Relaxed structures: Ga2S2Te

In Ga2S2Te, one Te atom in 6 was replaced by Cl, Br or Sn. All runs used one cell of 30 atoms, in which the atoms and the lattice relaxed.

Cl substituting for Te in Ga2S2Te (I41md), 1 in 6, spin-polarized, relaxed in r2SCAN:
30
Lattice="-7.2563 0 0 0 -7.1311 0 -3.6281 -3.5656 15.2569" pbc="T T T"
Te -3.628 -3.566 0.928
S -7.256 -5.265 2.244
S -7.256 -1.866 2.244
Ga -5.652 -3.566 2.517
Ga -1.604 -3.566 2.517
Te -3.628 -7.131 3.44
S -5.347 -3.566 4.796
S -1.91 -3.566 4.796
Ga -3.628 -5.146 5.059
Ga -3.628 -1.985 5.059
Te -7.256 -7.131 6.015
S -3.628 -8.832 7.339
S -3.628 -5.43 7.339
Ga -5.232 -7.131 7.604
Ga -2.024 -7.131 7.604
Te -7.256 -3.566 8.561
S -8.981 -7.131 9.883
S -5.531 -7.131 9.883
Ga -7.256 -8.706 10.165
Ga -7.256 -5.556 10.165
Cl -3.628 -3.566 11.65
S -7.256 -8.901 12.456
S -7.256 -5.361 12.456
Ga -8.757 -3.566 12.687
Ga -5.756 -3.566 12.687
Te -3.628 -7.131 13.614
S -9.166 -3.566 14.964
S -5.347 -3.566 14.964
Ga -3.628 -9.122 15.223
Ga -3.628 -5.14 15.223

Cl substituting for Te in Ga2S2Te (I41md), 1 in 6, spin-polarized, relaxed in PBEsol (doubtful):
30
Lattice="-7.2029 0 0 0 -7.0426 0 -3.6014 -3.5213 15.1068" pbc="T T T"
Te -3.601 -3.521 0.884
S -7.203 -5.227 2.256
S -7.203 -1.816 2.256
Ga -5.607 -3.521 2.496
Ga -1.596 -3.521 2.496
Te -3.601 -7.043 3.35
S -5.329 -3.521 4.773
S -1.874 -3.521 4.773
Ga -3.601 -5.089 5.002
Ga -3.601 -1.953 5.002
Te -7.203 -7.043 5.917
S -3.601 -5.337 7.283
S -3.601 -1.705 7.283
Ga -5.195 -7.043 7.524
Ga -2.008 -7.043 7.524
Te -7.203 -3.521 8.395
S -8.937 -7.043 9.804
S -5.469 -7.043 9.804
Ga -7.203 -8.607 10.034
Ga -7.203 -5.478 10.034
Cl -3.601 -3.521 11.52
S -7.203 -8.788 12.329
S -7.203 -5.297 12.329
Ga -8.701 -3.521 12.586
Ga -5.704 -3.521 12.586
Te -3.601 -7.043 13.445
S -9.07 -3.521 14.863
S -5.336 -3.521 14.863
Ga -3.601 -9.004 15.086
Ga -3.601 -5.081 15.086

Cl substituting for Te in Ga2S2Te (I41md), 1 in 6, spin-polarized, relaxed in HSE06 (doubtful):
30
Lattice="-7.3052 0 0 0 -7.1414 0 -3.6526 -3.5707 15.3591" pbc="T T T"
Te -3.653 -3.571 0.965
S -7.305 -5.262 2.258
S -7.305 -1.879 2.258
Ga -5.691 -3.571 2.539
Ga -1.614 -3.571 2.539
Te -3.653 -7.141 3.48
S -5.367 -3.571 4.822
S -1.938 -3.571 4.822
Ga -3.653 -5.155 5.093
Ga -3.653 -1.987 5.093
Te -7.305 -7.141 6.083
S -3.653 -8.834 7.378
S -3.653 -5.449 7.378
Ga -5.266 -7.141 7.656
Ga -2.039 -7.141 7.656
Te -7.305 -3.571 8.606
S -9.025 -7.141 9.939
S -5.585 -7.141 9.939
Ga -7.305 -8.725 10.209
Ga -7.305 -5.558 10.209
Cl -3.653 -3.571 11.75
S -7.305 -8.959 12.504
S -7.305 -5.324 12.504
Ga -8.831 -3.571 12.783
Ga -5.78 -3.571 12.783
Te -3.653 -7.141 13.73
S -9.239 -3.571 15.069
S -5.371 -3.571 15.069
Ga -3.653 -9.136 15.334
Ga -3.653 -5.147 15.334

Br substituting for Te in Ga2S2Te (I41md), 1 in 6, spin-polarized, relaxed in r2SCAN:
30
Lattice="-7.299 0 0 0 -7.1321 0 -3.6495 -3.5661 15.2105" pbc="T T T"
Te -3.65 -3.566 0.933
S -7.299 -5.263 2.24
S -7.299 -1.869 2.24
Ga -5.688 -3.566 2.512
Ga -1.611 -3.566 2.512
Te -3.65 -7.132 3.428
S -5.37 -3.566 4.789
S -1.929 -3.566 4.789
Ga -3.65 -5.147 5.047
Ga -3.65 -1.985 5.047
Te -7.299 -7.132 6.011
S -3.65 -8.83 7.327
S -3.65 -5.435 7.327
Ga -5.262 -7.132 7.59
Ga -2.037 -7.132 7.59
Te -7.299 -3.566 8.547
S -9.027 -7.132 9.868
S -5.571 -7.132 9.868
Ga -7.299 -8.705 10.15
Ga -7.299 -5.56 10.15
Br -3.65 -3.566 11.424
S -7.299 -8.892 12.443
S -7.299 -5.372 12.443
Ga -8.783 -3.566 12.648
Ga -5.815 -3.566 12.648
Te -3.65 -7.132 13.564
S -9.231 -3.566 14.915
S -5.367 -3.566 14.915
Ga -3.65 -9.121 15.172
Ga -3.65 -5.143 15.172

Br substituting for Te in Ga2S2Te (I41md), 1 in 6, spin-polarized, relaxed in PBEsol (doubtful):
30
Lattice="-7.2378 0 0 0 -7.0447 0 -3.6189 -3.5223 15.0559" pbc="T T T"
Te -3.619 -3.522 0.886
S -7.238 -5.225 2.25
S -7.238 -1.82 2.25
Ga -5.636 -3.522 2.49
Ga -1.602 -3.522 2.49
Te -3.619 -7.045 3.336
S -5.348 -3.522 4.766
S -1.89 -3.522 4.766
Ga -3.619 -5.091 4.99
Ga -3.619 -1.954 4.99
Te -7.238 -7.045 5.913
S -3.619 -5.342 7.27
S -3.619 -1.703 7.27
Ga -5.219 -7.045 7.511
Ga -2.019 -7.045 7.511
Te -7.238 -3.522 8.386
S -8.977 -7.045 9.79
S -5.498 -7.045 9.79
Ga -7.238 -8.605 10.019
Ga -7.238 -5.485 10.019
Br -3.619 -3.522 11.266
S -7.238 -8.781 12.315
S -7.238 -5.308 12.315
Ga -8.723 -3.522 12.541
Ga -5.752 -3.522 12.541
Te -3.619 -7.045 13.386
S -9.125 -3.522 14.809
S -5.35 -3.522 14.809
Ga -3.619 -9.003 15.029
Ga -3.619 -5.086 15.029

Br substituting for Te in Ga2S2Te (I41md), 1 in 6, spin-polarized, relaxed in HSE06:
30
Lattice="-7.3328 0 0 0 -7.1554 0 -3.6664 -3.5777 15.2997" pbc="T T T"
Te -3.666 -3.578 0.961
S -7.333 -5.268 2.246
S -7.333 -1.888 2.246
Ga -5.714 -3.578 2.528
Ga -1.619 -3.578 2.528
Te -3.666 -7.155 3.464
S -5.382 -3.578 4.809
S -1.951 -3.578 4.809
Ga -3.666 -5.164 5.074
Ga -3.666 -1.991 5.074
Te -7.333 -7.155 6.067
S -3.666 -8.846 7.358
S -3.666 -5.465 7.358
Ga -5.286 -7.155 7.634
Ga -2.047 -7.155 7.634
Te -7.333 -3.578 8.61
S -9.054 -7.155 9.915
S -5.612 -7.155 9.915
Ga -7.333 -8.735 10.206
Ga -7.333 -5.576 10.206
Br -3.666 -3.578 11.522
S -7.333 -8.932 12.503
S -7.333 -5.378 12.503
Ga -8.824 -3.578 12.722
Ga -5.841 -3.578 12.722
Te -3.666 -7.155 13.666
S -9.287 -3.578 14.995
S -5.379 -3.578 14.995
Ga -3.666 -9.152 15.263
Ga -3.666 -5.159 15.263

Sn substituting for Te in Ga2S2Te (I41md), 1 in 6, relaxed in r2SCAN:
30
Lattice="-7.1864 0 0 0 -7.0762 0 -3.5932 -3.5381 15.3516" pbc="T T T"
Ga -7.186 -5.541 0.01
Ga -7.186 -1.535 0.01
Te -3.593 -3.538 0.964
S -7.186 -5.239 2.291
S -7.186 -1.837 2.291
Ga -5.597 -3.538 2.563
Ga -1.59 -3.538 2.563
Te -3.593 -7.076 3.483
S -5.312 -3.538 4.85
S -1.874 -3.538 4.85
Ga -3.593 -5.108 5.111
Ga -3.593 -1.968 5.111
Te -7.186 -7.076 6.087
S -3.593 -8.777 7.401
S -3.593 -5.375 7.401
Ga -5.185 -7.076 7.686
Ga -2.001 -7.076 7.686
Te -7.186 -3.538 8.641
S -8.917 -7.076 9.973
S -5.456 -7.076 9.973
Ga -7.186 -8.659 10.308
Ga -7.186 -5.493 10.308
Sn -3.593 -3.538 10.857
S -7.186 -8.893 12.562
S -7.186 -5.259 12.562
Ga -8.827 -3.538 12.743
Ga -5.545 -3.538 12.743
Te -3.593 -7.076 13.752
S -9.046 -3.538 15.088
S -5.327 -3.538 15.088

Sn substituting for Te in Ga2S2Te (I41md), 1 in 6, relaxed in PBEsol:
30
Lattice="-7.1038 0 0 0 -6.9888 0 -3.5519 -3.4944 15.1434" pbc="T T T"
Ga -7.104 -5.468 0.003
Ga -7.104 -1.521 0.003
Te -3.552 -3.494 0.903
S -7.104 -5.203 2.284
S -7.104 -1.786 2.284
Ga -5.528 -3.494 2.53
Ga -1.576 -3.494 2.53
Te -3.552 -6.989 3.381
S -5.28 -3.494 4.816
S -1.824 -3.494 4.816
Ga -3.552 -5.051 5.044
Ga -3.552 -1.938 5.044
Te -7.104 -6.989 5.962
S -3.552 -5.28 7.335
S -3.552 -1.709 7.335
Ga -5.131 -6.989 7.591
Ga -1.973 -6.989 7.591
Te -7.104 -3.494 8.478
S -8.846 -6.989 9.873
S -5.361 -6.989 9.873
Ga -7.104 -8.558 10.18
Ga -7.104 -5.419 10.18
Sn -3.552 -3.494 10.61
S -7.104 -8.76 12.429
S -7.104 -5.217 12.429
Ga -8.747 -3.494 12.551
Ga -5.461 -3.494 12.551
Te -3.552 -6.989 13.507
S -8.914 -3.494 14.896
S -5.294 -3.494 14.896

Sn substituting for Te in Ga2S2Te (I41md), 1 in 6, relaxed in HSE06:
30
Lattice="-7.2107 0 0 0 -7.1052 0 -3.6053 -3.5526 15.4252" pbc="T T T"
Ga -7.211 -5.563 0.009
Ga -7.211 -1.543 0.009
Te -3.605 -3.553 0.987
S -7.211 -5.249 2.294
S -7.211 -1.856 2.294
Ga -5.615 -3.553 2.576
Ga -1.595 -3.553 2.576
Te -3.605 -7.105 3.519
S -5.319 -3.553 4.866
S -1.892 -3.553 4.866
Ga -3.605 -5.129 5.137
Ga -3.605 -1.976 5.137
Te -7.211 -7.105 6.132
S -3.605 -8.801 7.43
S -3.605 -5.409 7.43
Ga -5.204 -7.105 7.723
Ga -2.007 -7.105 7.723
Te -7.211 -3.553 8.705
S -8.934 -7.105 10.012
S -5.487 -7.105 10.012
Ga -7.211 -8.694 10.358
Ga -7.211 -5.516 10.358
Sn -3.605 -3.553 10.91
S -7.211 -8.939 12.615
S -7.211 -5.271 12.615
Ga -8.854 -3.553 12.802
Ga -5.568 -3.553 12.802
Te -3.605 -7.105 13.838
S -9.09 -3.553 15.148
S -5.332 -3.553 15.148
